Crystal record: Bi4AsO4I (C2/m)

This crystal was modelled from Bi4PO4I (C2/m; itself made from Bi2O2Se by substitution) by replacing P by As.

Method
PBEsol: plane-wave DFT (VASP), gave the structure
MACE-MPA-0: machine-learned potential, relaxed for itself

Computing times, on virtual CPUs of a shared server
Method | k-points | One run
PBEsol (VASP) | 9×9×4 | 3.5 min on 6 CPUs
MACE-MPA-0 | n/a | under 1 s on 1 CPU
One run is the wall time to compute the 10-atom cell from scratch, at fixed geometry with those k-points, plus any analysis of its bands, orbitals and charges, which differs between methods.

A machine-learned potential finds that this structure, once disturbed, distorts and gains at least 15 meV per atom. The formation energy's elemental references include the I2 molecule.

Structure
The crystal is monoclinic (C2/m). Its primitive cell in fractional coordinates:
a, b, c = 6.723, 6.723, 8.097 Å; α, β, γ = 105.28°, 105.28°, 33.7°
O 0.7537 0.7537 0.1212
O 0.2573 0.2573 0.3797
O 0.7427 0.7427 0.6203
O 0.2463 0.2463 0.8788
As 0 0 0
I 0 0 0.5
Bi 0.3643 0.3643 0.1383
Bi 0.663 0.663 0.3248
Bi 0.337 0.337 0.6752
Bi 0.6357 0.6357 0.8617

Stability
At 0 K, MACE-MPA-0 finds it unstable, with imaginary vibration at the zone centre (down to 51i cm⁻¹).

Properties
Property | PBEsol | MACE-MPA-0
Formation energy (eV/atom) | −0.938 | −0.955
Volume per atom (Å³) | 19.52 | 20.93
Bulk modulus (GPa) | n/a | 43

It has no band gap in PBEsol.